Computed properties of Cs2Rb2KCuSb2 (R-3m)

The starting structure is a calculated one from the Open Quantum Materials Database.

The geometry is from HSE06 (VASP, 500 eV cutoff) under symmetry constraints. Single-point runs followed with evGW0@r2SCAN (VASP). Values from r2SCAN (VASP) and the machine-learned potential MACE-MPA-0 follow a separate relaxation.

Computing times, on virtual CPUs of a shared Intel Xeon server
Method | k-points | One run
HSE06 (VASP) | 3×3×3 | not given
r2SCAN (VASP) | 5×5×5 | not given
MS2 (GPAW) | 5×5×5 | 16 min on 4 CPUs
OFR2 (VASP) | 5×5×5 | not given
DSH (VASP) | 3×3×3 | not given
evGW0@r2SCAN (VASP) | 2×2×2 | not given
MACE-MPA-0 | n/a | under 1 s on 1 CPU
One run is the wall time to compute the 8-atom cell from scratch, at fixed geometry with those k-points, plus any analysis of its bands, orbitals and charges, which differs between methods. One run of DSH (VASP) leaves out the run for its permittivity. Semilocal runs correct the energies, forces and stresses of HSE06 (VASP) for a coarse k-mesh, and a single run's time leaves them out.

The evGW0@r2SCAN gap is rough, as its basis and k-mesh aren't fully converged. Spin-orbit coupling is left out of the properties listed below, though the crystal holds Sb. The HSE06 k-mesh is coarse, which can put its gap about 0.05 eV off.

The crystal is trigonal, R-3m (No. 166, hexagonal axes), with a = 6.322 Å, c = 28.980 Å. Its sites are K 3a (0, 0, 0); Cu 3b (0, 0, 1/2); Rb 6c (0, 0, 0.2854); Sb 6c (0, 0, 0.4128); Cs 6c (0, 0, 0.1389).

At 0 K, PBEsol in the program VASP finds no imaginary vibration at the zone centre, though MACE-MPA-0 finds it unstable, with imaginary vibration in a supercell of 32 atoms (down to 32i cm⁻¹).

Property | Method and value
Band gap (eV) | HSE06 gives 1.33, evGW0@r2SCAN gives 1.73, r2SCAN gives 1.22
Formation energy (eV/atom) | HSE06 gives −0.402, r2SCAN gives −0.470, MACE-MPA-0 gives −0.321
Volume per atom (Å³) | HSE06 gives 41.79, r2SCAN gives 41.22, MACE-MPA-0 gives 41.63
Bulk modulus (GPa) | MACE-MPA-0 gives 14
Harmonic-mean electron mass (m_e) | r2SCAN gives 0.222
Shear modulus (GPa) | MACE-MPA-0 gives 5
Debye temperature from elasticity (K) | MACE-MPA-0 gives 104
Highest TO phonon at Γ (cm⁻¹) | MACE-MPA-0 gives 212

In HSE06 the gap is indirect. Local-orbital vdW-DF-cx in the program SIESTA disagrees on the band gap, giving 0.72 eV.